Computed properties of ZrTi3Co4Ge4 (Pm)

This crystal was modelled from ZrCoGe (Pnma) by replacing 75% of the Zr by Ti in an ordered pattern.

Structure relaxed by r2SCAN in the program VASP. Relaxed separately: PBEsol (VASP) and the machine-learned potential PET-OMat-S.

Computing times, on virtual CPUs of a shared Intel Xeon server
Method | k-points | One run
r2SCAN (VASP) | 5×8×4 | 4.8 min on 16 CPUs
PBEsol (VASP) | 5×8×4 | 2.4 min on 8 CPUs
PET-OMat-S | n/a | under 1 s on 1 CPU
One run is the wall time to compute the 12-atom cell from scratch, at fixed geometry with those k-points, plus any analysis of its bands, orbitals and charges, which differs between methods.

The properties listed below are for a state with no moment on Co. The density of states is a broadened average over interpolated bands, and can be 20% or more from the value at the Fermi level itself. The k-mesh alone can make changes of about 3% in the density of states, so its trend here is hardly resolved.

Property | r2SCAN | PBEsol | PET-OMat-S
Formation energy (eV/atom) | −0.597 | −0.703 | −0.638
Volume per atom (Å³) | 14.04 | 13.81 | 14.34
Bulk modulus (GPa) | n/a | n/a | 153
Density of states within 0.4 eV of E_F (states/eV per atom) | 0.71 | 0.77 | n/a

It has no band gap in r2SCAN, and the states at the Fermi level are mainly Co d and Ti d.

At 0 K, PET-OMat-S finds no imaginary vibration in a supercell of 48 atoms. Its r2SCAN energy of mixing from ZrCoGe and TiCoGe in the Pnma structure is +10 meV/atom.

The crystal is monoclinic (Pm). Its primitive cell in fractional coordinates:
a, b, c = 6.304, 3.817, 7.003 Å; α, β, γ = 90°, 89.88°, 90°
Co 0.8639 0.25 0.4284
Co 0.139 0.75 0.5639
Co 0.6409 0.75 0.9328
Co 0.3649 0.25 0.0706
Ge 0.7316 0.25 0.1157
Ge 0.2741 0.75 0.8956
Ge 0.7558 0.75 0.5991
Ge 0.2367 0.25 0.3914
Ti 0.4874 0.25 0.7018
Ti 0.5079 0.75 0.2947
Ti 0.0118 0.75 0.2059
Zr 0.9859 0.25 0.8001